Relaxed structures: In4AlPAs4

In In4AlPAs4, one In atom in 12 (next to 2 As and 2 P) was replaced by Zn or Sn. All runs used one cell of 30 atoms, in which the atoms and the lattice relaxed.

In4AlPAs4 (I-4m2), relaxed in r2SCAN+rVV10:
{"group": "I-4m2", "cell": {"a": 4.209, "c": 29.818}, "sites": [["Al", "2c", 0, 0.5, 0.25], ["As", "4e", 0, 0, 0.101], ["As", "4e", 0, 0, 0.2942], ["In", "4f", 0, 0.5, 0.0489], ["In", "4f", 0, 0.5, 0.653], ["P", "2b", 0, 0, 0.5]]}

Zn substituting for In (next to 2 As and 2 P) in In4AlPAs4 (I-4m2), 1 in 12, relaxed in r2SCAN:
30
Lattice="4.1969 4.1854 0 4.1917 -8.3655 0 -2.0985 -2.0927 -14.9654" pbc="T T T"
P -0.102 -4.179 -14.874
P 4.193 -4.182 -14.94
P 0.101 -0.005 -14.874
Zn 2.098 0.001 -13.567
In 2.132 -8.409 -13.499
In 2.058 -4.14 -13.499
As 2.092 -1.954 -12.036
As 2.103 1.956 -12.036
As 2.095 -6.275 -11.946
In -0.001 -2.092 -10.473
In 4.237 -6.282 -10.438
In 4.15 -2.082 -10.438
As 4.193 -4.182 -8.837
As -0.003 -0.011 -8.833
As 4.198 0.013 -8.833
Al 2.096 -4.186 -7.5
Al 6.291 -4.178 -7.5
Al 2.098 0.001 -7.5
As 2.095 -6.275 -6.155
As 6.286 -6.27 -6.155
As 2.101 -2.094 -6.155
In 4.189 -6.273 -4.559
In 4.197 -2.091 -4.559
In 4.196 2.094 -4.562
As 4.193 -4.182 -2.986
As 0.009 0.002 -2.991
As 4.186 0 -2.991
In 6.298 -4.216 -1.406
In 2.089 -4.147 -1.406
In 2.098 0.001 -1.379

Zn substituting for In (next to 2 As and 2 P) in In4AlPAs4 (I-4m2), 1 in 12, relaxed in PBEsol (doubtful: it relaxed to a cell whose proportions differ from the given one's by over 8%):
30
Lattice="4.1837 4.1711 0 4.1792 -8.3378 0 -2.0918 -2.0856 -14.9024" pbc="T T T"
P 4.181 -4.168 -14.874
P -0.105 -4.164 -14.805
P 0.103 -0.005 -14.805
Zn 2.091 0.001 -13.521
In 2.125 -8.382 -13.443
In 2.053 -4.126 -13.443
As 2.085 -1.937 -11.997
As 2.097 1.938 -11.997
As 2.089 -6.254 -11.898
In 4.227 -6.261 -10.4
In -0.001 -2.085 -10.439
In 4.134 -2.075 -10.4
As 4.181 -4.168 -8.808
As -0.004 -0.013 -8.805
As 4.186 0.014 -8.805
Al 2.09 -4.172 -7.47
Al 6.271 -4.164 -7.47
Al 2.091 0.001 -7.471
As 2.089 -6.254 -6.122
As 6.266 -6.25 -6.123
As 2.095 -2.087 -6.123
In 4.177 -6.252 -4.534
In 4.185 -2.084 -4.534
In 4.183 2.086 -4.538
As 4.181 -4.168 -2.967
As 0.01 0.001 -2.971
As 4.173 0 -2.971
In 6.278 -4.203 -1.394
In 2.083 -4.133 -1.394
In 2.091 0.001 -1.367

Zn substituting for In (next to 2 As and 2 P) in In4AlPAs4 (I-4m2), 1 in 12, relaxed in r2SCAN+rVV10:
30
Lattice="4.1811 4.1689 0 4.1759 -8.3326 0 -2.0905 -2.0844 -14.9086" pbc="T T T"
P 4.178 -4.165 -14.883
P -0.103 -4.162 -14.815
P 0.102 -0.005 -14.815
Zn 2.09 0.001 -13.517
In 2.124 -8.376 -13.447
In 2.05 -4.124 -13.447
As 2.084 -1.943 -11.993
As 2.095 1.945 -11.993
As 2.087 -6.25 -11.9
In 4.222 -6.257 -10.4
In -0.001 -2.084 -10.437
In 4.133 -2.074 -10.4
As 4.178 -4.165 -8.805
As -0.004 -0.012 -8.801
As 4.183 0.014 -8.801
Al 2.088 -4.169 -7.472
Al 6.267 -4.162 -7.472
Al 2.09 0.001 -7.473
As 2.087 -6.25 -6.131
As 6.262 -6.245 -6.131
As 2.093 -2.085 -6.131
In 4.174 -6.248 -4.54
In 4.182 -2.083 -4.54
In 4.18 2.085 -4.544
As 4.178 -4.165 -2.973
As 0.01 0.002 -2.978
As 4.17 0 -2.978
In 6.274 -4.2 -1.4
In 2.081 -4.13 -1.4
In 2.09 0.001 -1.373

Sn substituting for In (next to 2 As and 2 P) in In4AlPAs4 (I-4m2), 1 in 12, relaxed in r2SCAN:
30
Lattice="4.2441 4.234 0 4.2479 -8.4718 0 -2.122 -2.117 -15.0208" pbc="T T T"
In 2.11 -8.459 -13.56
In 2.14 -4.248 -13.56
Sn 2.123 -0.001 -13.559
As 2.125 -6.354 -11.98
As 6.369 -6.33 -11.963
As 2.124 -2.144 -11.963
In 4.233 -6.351 -10.401
In 0.001 -2.118 -10.388
In 4.261 -2.122 -10.401
As 4.248 -8.466 -8.823
As 4.247 -4.237 -8.821
As 4.245 -0.007 -8.823
Al 2.125 -4.235 -7.5
Al 6.369 -4.238 -7.5
Al 2.123 -0.001 -7.502
As 2.125 -6.354 -6.18
As 2.123 -2.116 -6.183
As 2.123 2.115 -6.183
In 4.249 -6.356 -4.607
In 4.244 -2.117 -4.607
In 4.245 2.116 -4.609
As 4.243 -8.475 -3.041
As 4.247 -4.237 -3.048
As 4.25 0.002 -3.041
In 2.129 -4.25 -1.49
In 6.364 -4.224 -1.49
In 2.123 -0.001 -1.499
P 6.335 -6.353 -0.023
P 2.158 -2.12 -0.023
P 6.369 -2.12 -0.008

Sn substituting for In (next to 2 As and 2 P) in In4AlPAs4 (I-4m2), 1 in 12, relaxed in PBEsol (doubtful: it relaxed to a cell whose proportions differ from the given one's by over 8%):
30
Lattice="4.2305 4.2225 0 4.2349 -8.4495 0 -2.1152 -2.1113 -14.9521" pbc="T T T"
In 2.105 -8.435 -13.504
In 2.131 -4.238 -13.504
Sn 2.116 -0.001 -13.494
As 2.118 -6.337 -11.93
As 6.349 -6.311 -11.914
As 2.117 -2.14 -11.914
In 4.219 -6.336 -10.358
In 4.248 -2.115 -10.358
In 0.001 -2.112 -10.345
As 4.235 -8.444 -8.787
As 4.233 -4.225 -8.788
As 4.232 -0.007 -8.787
Al 2.119 -4.224 -7.467
Al 6.348 -4.227 -7.467
Al 2.116 -0.001 -7.467
As 2.117 -2.112 -6.151
As 2.115 2.11 -6.151
As 2.118 -6.337 -6.148
In 4.236 -6.338 -4.582
In 4.231 -2.113 -4.582
In 4.231 2.111 -4.584
As 4.232 -8.451 -3.025
As 4.233 -4.225 -3.026
As 4.234 0 -3.025
In 2.119 -4.239 -1.479
In 6.348 -4.212 -1.479
In 2.116 -0.001 -1.485
P 6.325 -6.336 -0.02
P 2.142 -2.115 -0.02
P 6.349 -2.114 -0.009

Sn substituting for In (next to 2 As and 2 P) in In4AlPAs4 (I-4m2), 1 in 12, relaxed in r2SCAN+rVV10:
30
Lattice="4.2284 4.2178 0 4.2317 -8.439 0 -2.1142 -2.1089 -14.9591" pbc="T T T"
In 2.102 -8.427 -13.504
In 2.131 -4.231 -13.504
Sn 2.115 -0.001 -13.504
As 2.116 -6.329 -11.932
As 6.346 -6.304 -11.914
As 2.116 -2.136 -11.914
In 4.216 -6.327 -10.36
In 4.245 -2.114 -10.36
In 0.001 -2.109 -10.346
As 4.232 -8.433 -8.787
As 4.231 -4.22 -8.785
As 4.229 -0.007 -8.787
Al 2.116 -4.219 -7.47
Al 6.345 -4.221 -7.47
Al 2.115 -0.001 -7.471
As 2.116 -6.329 -6.154
As 2.115 -2.108 -6.157
As 2.115 2.107 -6.157
In 4.233 -6.332 -4.587
In 4.228 -2.108 -4.587
In 4.229 2.108 -4.59
As 4.227 -8.442 -3.028
As 4.231 -4.22 -3.035
As 4.234 0.002 -3.028
In 2.122 -4.233 -1.484
In 6.34 -4.207 -1.484
In 2.115 -0.001 -1.492
P 6.311 -6.329 -0.024
P 2.15 -2.112 -0.024
P 6.345 -2.111 -0.007
